Y4PSbBi2 (P2/m)

This crystal was modelled from La4PSbBi2 (P2/m) by replacing La by Y.

Structure relaxed by r2SCAN in our DFT code. Also run on that structure: MN15-L (VASP). Relaxed separately: PBEsol (our DFT code) and the machine-learned potential PET-MAD-S 1.6.

Computing times, on virtual CPUs of a shared AMD EPYC server
Method | k-points | One run
r2SCAN (our DFT code) | 6×9×6 | 2 min on 1 CPU
PBEsol (our DFT code) | 6×9×6 | 75 s on 1 CPU
MN15-L (VASP) | 6×9×6 | not given
r2SCAN+D3(BJ) (our DFT code) | 6×9×6 | 70 s on 2 CPUs
HSE06 (our DFT code) | 5×7×5 | 46 s on 6 CPUs
HISS (our DFT code) | 5×7×5 | 64 s on 6 CPUs
PET-MAD-S 1.6 | n/a | under 1 s on 1 CPU
One run is the wall time to compute the 8-atom cell from scratch, at fixed geometry with those k-points, plus any analysis of its bands, orbitals and charges, which differs between methods.

The formation energy's elemental references include orthorhombic P. MN15-L is a nonseparable meta-GGA of the Minnesota family, fitted mostly to molecules. The density of states is a broadened average over interpolated bands, and can be 20% or more from the value at the Fermi level itself. The k-mesh alone can make changes of about 3% in the density of states, so its trend here is hardly resolved.

The crystal is monoclinic (P2/m). Its primitive cell in POSCAR format:
Y4PSbBi2
1.0
7.5078 0 -0.0009
0 4.3172 0
-2.4849 0 7.119
P Sb Y Bi
1 1 4 2
Direct
0.5 0 0.5
0 0.5 0.5
0.2573 0 0.736
0.7427 0 0.264
0.2674 0.5 0.2705
0.7326 0.5 0.7295
0 0 0
0.5 0.5 0

At 0 K, r2SCAN finds no imaginary vibration at the zone centre.

Property | Method and value
Formation energy (eV/atom) | r2SCAN gives −1.348, PBEsol gives −1.161, PET-MAD-S 1.6 gives −1.358
Volume per atom (Å³) | r2SCAN gives 28.84, PBEsol gives 27.67, PET-MAD-S 1.6 gives 28.78
Bulk modulus (GPa) | PET-MAD-S 1.6 gives 58
Density of states within 0.4 eV of E_F (states/eV per atom) | r2SCAN gives 0.15, PBEsol gives 0.22, MN15-L gives 0.19

It has no band gap in r2SCAN, and the states at the Fermi level are mainly Y d and Bi p. It has none in HSE06 or HISS either.